Crystal record: Ti5Mo3 (Pmm2)

The starting structure is a calculated one from the Alexandria database (agm005535337).

The DFT code relaxed the cell in r2SCAN, with the DFT code's soft PAW datasets, plane waves to 500 eV, Gaussian smearing of 0.1 eV. A copy was also relaxed with the hybrid HSE06, PBEsol and the machine-learned potential PET-OMAD-S.

Computing times, on virtual CPUs of a shared AMD EPYC server
Method | k-points | One run
r2SCAN | 12×6×6 | 2.6 min on 1 CPU
PBEsol | 12×6×6 | 91 s on 1 CPU
r2SCAN+SOC | 12×6×6 | 2.5 min on 4 CPUs
HSE06 | 10×5×5 | 2.6 min on 4 CPUs
HSEsol | 10×5×5 | 2.4 min on 4 CPUs
PET-OMAD-S | n/a | under 1 s on 1 CPU
One run is the wall time to compute the 8-atom cell from scratch, at fixed geometry with those k-points, plus any analysis of its bands, orbitals and charges, which differs between methods.

HSE06 tends to make a metal's bands too wide and its moments too large, so a GGA is often nearer to measurement. The density of states is a broadened average over interpolated bands, and can be 20% or more from the value at the Fermi level itself.

The crystal is orthorhombic (Pmm2). Its primitive cell in extended XYZ format, in Å:
8
Lattice="3.1781 0 0 0 6.3586 0 0 0 6.4731" pbc="T T T"
Ti 0 0 0.012
Ti 0 0 2.967
Ti 0 3.179 0.015
Ti 1.589 1.684 4.679
Ti 1.589 4.675 4.679
Mo 0 3.179 3.076
Mo 1.589 1.611 1.551
Mo 1.589 4.747 1.551

At 0 K, r2SCAN finds it unstable against strain.

Property | Method and value
Formation energy (eV/atom) | r2SCAN gives −0.047, HSE06 gives −0.011, PBEsol gives −0.059, PET-OMAD-S gives −0.067
Volume per atom (Å³) | r2SCAN gives 16.35, HSE06 gives 16.30, PBEsol gives 15.86, PET-OMAD-S gives 15.85
Density of states within 0.4 eV of E_F (states/eV per atom) | r2SCAN gives 1.34, HSE06 gives 0.94, PBEsol gives 1.43

It has no band gap in r2SCAN, and the states at the Fermi level are mainly Ti d and Mo d. It has none in HSE06 or HSEsol either.